Relaxed structures: InAl5Sb6

Biaxial strain was applied to InAl5Sb6 in the (001) plane. Positive strain is tensile. Indices refer to the conventional cell of the ordered crystal (Pm). On the cubic axes of the simpler crystal in which Al and In aren't told apart, (001) is of the type {111}. The atoms and the rest of the lattice relaxed, so that the only stress is the imposed one.

InAl5Sb6 (Pm), -1% biaxial strain in the (001) plane, relaxed in PBEsol (VASP):
{"group": "Pm", "cell": {"a": 7.545, "b": 4.362, "c": 10.835, "beta": 90.03}, "sites": [["Al", "1a", 0.336, 0, 0.6666], ["Al", "1a", 0.6648, 0, 0.3322], ["Al", "1b", 0.1687, 0.5, 0.3382], ["Al", "1b", 0.5004, 0.5, 0.9991], ["Al", "1b", 0.8303, 0.5, 0.6611], ["In", "1a", 0.9996, 0, 0.9977], ["Sb", "1a", 0.3352, 0, 0.4206], ["Sb", "1a", 0.655, 0, 0.0866], ["Sb", "1a", 0.9993, 0, 0.7393], ["Sb", "1b", 0.1786, 0.5, 0.0928], ["Sb", "1b", 0.5003, 0.5, 0.7518], ["Sb", "1b", 0.8317, 0.5, 0.414]]}

InAl5Sb6 (Pm), -0.5% biaxial strain in the (001) plane, relaxed in PBEsol (VASP):
{"group": "Pm", "cell": {"a": 7.583, "b": 4.384, "c": 10.803, "beta": 90.03}, "sites": [["Al", "1a", 0.3358, 0, 0.667], ["Al", "1a", 0.6648, 0, 0.3327], ["Al", "1b", 0.1688, 0.5, 0.3385], ["Al", "1b", 0.5005, 0.5, 0.9994], ["Al", "1b", 0.8305, 0.5, 0.6615], ["In", "1a", 0.9995, 0, 0.9984], ["Sb", "1a", 0.3351, 0, 0.4202], ["Sb", "1a", 0.655, 0, 0.0862], ["Sb", "1a", 0.9993, 0, 0.7391], ["Sb", "1b", 0.1786, 0.5, 0.0922], ["Sb", "1b", 0.5004, 0.5, 0.7513], ["Sb", "1b", 0.8318, 0.5, 0.4136]]}

InAl5Sb6 (Pm), +0.5% biaxial strain in the (001) plane, relaxed in PBEsol (VASP):
{"group": "Pm", "cell": {"a": 7.66, "b": 4.428, "c": 10.741, "beta": 90.03}, "sites": [["Al", "1a", 0.3355, 0, 0.6678], ["Al", "1a", 0.6648, 0, 0.3336], ["Al", "1b", 0.1688, 0.5, 0.3391], ["Al", "1b", 0.5005, 0.5, 0.0001], ["Al", "1b", 0.8308, 0.5, 0.6622], ["In", "1a", 0.9994, 0, 0.9997], ["Sb", "1a", 0.335, 0, 0.4194], ["Sb", "1a", 0.655, 0, 0.0854], ["Sb", "1a", 0.9993, 0, 0.7384], ["Sb", "1b", 0.1786, 0.5, 0.0912], ["Sb", "1b", 0.5004, 0.5, 0.7503], ["Sb", "1b", 0.832, 0.5, 0.4127]]}

InAl5Sb6 (Pm), +1% biaxial strain in the (001) plane, relaxed in PBEsol (VASP):
{"group": "Pm", "cell": {"a": 7.698, "b": 4.45, "c": 10.711, "beta": 90.03}, "sites": [["Al", "1a", 0.3354, 0, 0.6682], ["Al", "1a", 0.6648, 0, 0.334], ["Al", "1b", 0.1688, 0.5, 0.3395], ["Al", "1b", 0.5005, 0.5, 0.0004], ["Al", "1b", 0.8309, 0.5, 0.6626], ["In", "1a", 0.9994, 0, 0.0003], ["Sb", "1a", 0.3349, 0, 0.4189], ["Sb", "1a", 0.655, 0, 0.085], ["Sb", "1a", 0.9993, 0, 0.7381], ["Sb", "1b", 0.1785, 0.5, 0.0908], ["Sb", "1b", 0.5004, 0.5, 0.7499], ["Sb", "1b", 0.832, 0.5, 0.4123]]}

InAl5Sb6 (Pm), +1% biaxial strain in the (001) plane, other dimensions held, relaxed in PBEsol (VASP):
{"group": "Pm", "cell": {"a": 7.698, "b": 4.45, "c": 10.776, "beta": 90.02}, "sites": [["Al", "1a", 0.3354, 0, 0.6678], ["Al", "1a", 0.6648, 0, 0.3337], ["Al", "1b", 0.1688, 0.5, 0.3391], ["Al", "1b", 0.5005, 0.5, 0.0002], ["Al", "1b", 0.8309, 0.5, 0.6623], ["In", "1a", 0.9995, 0, 0.9999], ["Sb", "1a", 0.3349, 0, 0.4192], ["Sb", "1a", 0.6551, 0, 0.0853], ["Sb", "1a", 0.9993, 0, 0.7385], ["Sb", "1b", 0.1785, 0.5, 0.0911], ["Sb", "1b", 0.5004, 0.5, 0.7502], ["Sb", "1b", 0.832, 0.5, 0.4127]]}
